Hexagonal VMoGe2 from first principles

This crystal was modelled from WMoGe2 (P-6m2; itself made from WC by substitution) by replacing W by V.

We optimised the atoms and lattice with plane-wave PBEsol, keeping the symmetry. For comparison we relaxed it with the machine-learned potential PET-OMat-S.

Computing times, on virtual CPUs of a shared Intel Xeon (Granite Rapids) server
Method | k-points | One run
PBEsol | 13×13×5 | 31 s on 1 CPU
r2SCAN | 13×13×5 | 17 s on 1 CPU
PET-OMat-S | n/a | under 1 s on 1 CPU
One run is the wall time to compute the 4-atom cell from scratch, at fixed geometry with those k-points, plus any analysis of its bands, orbitals and charges, which differs between methods.

The plasma energy is the unscreened one, from the bands' slopes on the Fermi surface, which was sampled on a fine grid of its own, and not on the k-mesh. It is not the plasmon's energy, which is shifted by transitions between bands. Among metals that have been measured, Drude fits to optical data mostly come within 10% of such values for simple and noble metals. They are up to about 40% lower for transition metals and their compounds, and lower still for strongly correlated ones. The mean over directions is a root mean square. The resistivity is only the part that phonons cause in a perfect, ordered crystal, by the Boltzmann equation with harmonic phonons and no thermal expansion. In tests, half of 39 compounds measured 1.2 to 2 times PBEsol's, in part from their defects. A third measured more, carbides often several times as much, and a few somewhat less. The mean over directions is the inverse of the mean conductivity, and is near a polycrystal's value.

{"space_group": "P-6m2 (No. 187)", "abc_angstrom": [2.991, 2.991, 7.622], "angles": [90, 90, 120], "sites": [["Ge", "2i", 0.6667, 0.3333, 0.2457], ["Mo", "1b", 0, 0, 0.5], ["V", "1a", 0, 0, 0]]}

Property | Method and value
Formation energy (eV/atom) | PBEsol gives −0.147, PET-OMat-S gives −0.081
Volume per atom (Å³) | PBEsol gives 14.76, PET-OMat-S gives 15.48
Resistivity from phonons at 300 K (mean over directions), in μΩ cm | PBEsol gives 23.4
Drude plasma energy (mean over directions), in eV | PBEsol gives 4.17

It has no band gap in PBEsol, and the states at the Fermi level are mainly V d and Mo d.

At 0 K, PBEsol finds no imaginary vibration in a supercell of 72 atoms.